Relaxed structures: SrCaY4O8

Biaxial strain was applied to SrCaY4O8 in the (001) plane. Positive strain is tensile. Indices refer to the conventional cell of the ordered crystal (Amm2). The atoms and the rest of the lattice relaxed, so that the only stress is the imposed one.

SrCaY4O8 (Amm2), -2.4% biaxial strain in the (001) plane, relaxed in r2SCAN (VASP):
{"group": "Amm2", "cell": {"a": 10.738, "b": 3.253, "c": 11.259}, "sites": [["Ca", "2b", 0.5, 0, 0.1133], ["O", "2a", 0, 0, 0.545], ["O", "2b", 0.5, 0, 0.4691], ["O", "4c", 0.1424, 0, 0.2646], ["O", "4c", 0.2506, 0, 0.9977], ["O", "4c", 0.3673, 0, 0.7331], ["Sr", "2a", 0, 0, 0.8854], ["Y", "4c", 0.1801, 0, 0.6315], ["Y", "4c", 0.3268, 0, 0.3667]]}

SrCaY4O8 (Amm2), -2.4% biaxial strain in the (001) plane, relaxed in PBEsol (VASP):
{"group": "Amm2", "cell": {"a": 10.658, "b": 3.234, "c": 11.192}, "sites": [["Ca", "2b", 0.5, 0, 0.1128], ["O", "2a", 0, 0, 0.5444], ["O", "2b", 0.5, 0, 0.47], ["O", "4c", 0.1421, 0, 0.2643], ["O", "4c", 0.2505, 0, 0.9976], ["O", "4c", 0.3676, 0, 0.7334], ["Sr", "2a", 0, 0, 0.8856], ["Y", "4c", 0.1803, 0, 0.6315], ["Y", "4c", 0.3267, 0, 0.3667]]}

SrCaY4O8 (Amm2), -1.2% biaxial strain in the (001) plane, relaxed in r2SCAN (VASP):
{"group": "Amm2", "cell": {"a": 10.87, "b": 3.293, "c": 11.168}, "sites": [["Ca", "2b", 0.5, 0, 0.1125], ["O", "2a", 0, 0, 0.5459], ["O", "2b", 0.5, 0, 0.4682], ["O", "4c", 0.1432, 0, 0.2647], ["O", "4c", 0.2508, 0, 0.9979], ["O", "4c", 0.3664, 0, 0.7331], ["Sr", "2a", 0, 0, 0.8856], ["Y", "4c", 0.18, 0, 0.6316], ["Y", "4c", 0.3268, 0, 0.3666]]}

SrCaY4O8 (Amm2), -1.2% biaxial strain in the (001) plane, relaxed in PBEsol (VASP):
{"group": "Amm2", "cell": {"a": 10.789, "b": 3.273, "c": 11.099}, "sites": [["Ca", "2b", 0.5, 0, 0.1119], ["O", "2a", 0, 0, 0.5453], ["O", "2b", 0.5, 0, 0.4691], ["O", "4c", 0.1429, 0, 0.2645], ["O", "4c", 0.2508, 0, 0.9979], ["O", "4c", 0.3667, 0, 0.7335], ["Sr", "2a", 0, 0, 0.8858], ["Y", "4c", 0.1802, 0, 0.6316], ["Y", "4c", 0.3268, 0, 0.3665]]}

SrCaY4O8 (Amm2), +1.2% biaxial strain in the (001) plane, relaxed in r2SCAN (VASP):
{"group": "Amm2", "cell": {"a": 11.134, "b": 3.373, "c": 10.982}, "sites": [["Ca", "2b", 0.5, 0, 0.1103], ["O", "2a", 0, 0, 0.548], ["O", "2b", 0.5, 0, 0.466], ["O", "4c", 0.1448, 0, 0.2651], ["O", "4c", 0.2513, 0, 0.9984], ["O", "4c", 0.3645, 0, 0.7331], ["Sr", "2a", 0, 0, 0.8863], ["Y", "4c", 0.1799, 0, 0.632], ["Y", "4c", 0.3268, 0, 0.3662]]}

SrCaY4O8 (Amm2), +1.2% biaxial strain in the (001) plane, relaxed in PBEsol (VASP):
{"group": "Amm2", "cell": {"a": 11.051, "b": 3.353, "c": 10.912}, "sites": [["Ca", "2b", 0.5, 0, 0.1096], ["O", "2a", 0, 0, 0.5473], ["O", "2b", 0.5, 0, 0.4669], ["O", "4c", 0.1446, 0, 0.2648], ["O", "4c", 0.2512, 0, 0.9984], ["O", "4c", 0.3646, 0, 0.7336], ["Sr", "2a", 0, 0, 0.8866], ["Y", "4c", 0.18, 0, 0.6319], ["Y", "4c", 0.3267, 0, 0.3661]]}

SrCaY4O8 (Amm2), +2.4% biaxial strain in the (001) plane, relaxed in r2SCAN (VASP):
{"group": "Amm2", "cell": {"a": 11.266, "b": 3.413, "c": 10.889}, "sites": [["Ca", "2b", 0.5, 0, 0.1089], ["O", "2a", 0, 0, 0.5492], ["O", "2b", 0.5, 0, 0.4647], ["O", "4c", 0.1457, 0, 0.2653], ["O", "4c", 0.2515, 0, 0.9986], ["O", "4c", 0.3634, 0, 0.7331], ["Sr", "2a", 0, 0, 0.8869], ["Y", "4c", 0.1798, 0, 0.6322], ["Y", "4c", 0.3267, 0, 0.3659]]}

SrCaY4O8 (Amm2), +2.4% biaxial strain in the (001) plane, relaxed in PBEsol (VASP):
{"group": "Amm2", "cell": {"a": 11.182, "b": 3.393, "c": 10.818}, "sites": [["Ca", "2b", 0.5, 0, 0.1082], ["O", "2a", 0, 0, 0.5486], ["O", "2b", 0.5, 0, 0.4657], ["O", "4c", 0.1454, 0, 0.265], ["O", "4c", 0.2514, 0, 0.9986], ["O", "4c", 0.3635, 0, 0.7336], ["Sr", "2a", 0, 0, 0.8872], ["Y", "4c", 0.18, 0, 0.6322], ["Y", "4c", 0.3266, 0, 0.3658]]}

SrCaY4O8 (Amm2), +2.4% biaxial strain in the (001) plane, other dimensions held, relaxed in r2SCAN (VASP):
{"group": "Amm2", "cell": {"a": 11.266, "b": 3.413, "c": 11.076}, "sites": [["Ca", "2b", 0.5, 0, 0.108], ["O", "2a", 0, 0, 0.5484], ["O", "2b", 0.5, 0, 0.4651], ["O", "4c", 0.1459, 0, 0.2642], ["O", "4c", 0.2513, 0, 0.9986], ["O", "4c", 0.3628, 0, 0.7343], ["Sr", "2a", 0, 0, 0.8878], ["Y", "4c", 0.1799, 0, 0.6324], ["Y", "4c", 0.3263, 0, 0.3658]]}

SrCaY4O8 (Amm2), +2.4% biaxial strain in the (001) plane, other dimensions held, relaxed in PBEsol (VASP):
{"group": "Amm2", "cell": {"a": 11.182, "b": 3.393, "c": 11.006}, "sites": [["Ca", "2b", 0.5, 0, 0.1072], ["O", "2a", 0, 0, 0.5478], ["O", "2b", 0.5, 0, 0.466], ["O", "4c", 0.1457, 0, 0.264], ["O", "4c", 0.2512, 0, 0.9986], ["O", "4c", 0.3628, 0, 0.7348], ["Sr", "2a", 0, 0, 0.8881], ["Y", "4c", 0.18, 0, 0.6324], ["Y", "4c", 0.3262, 0, 0.3657]]}
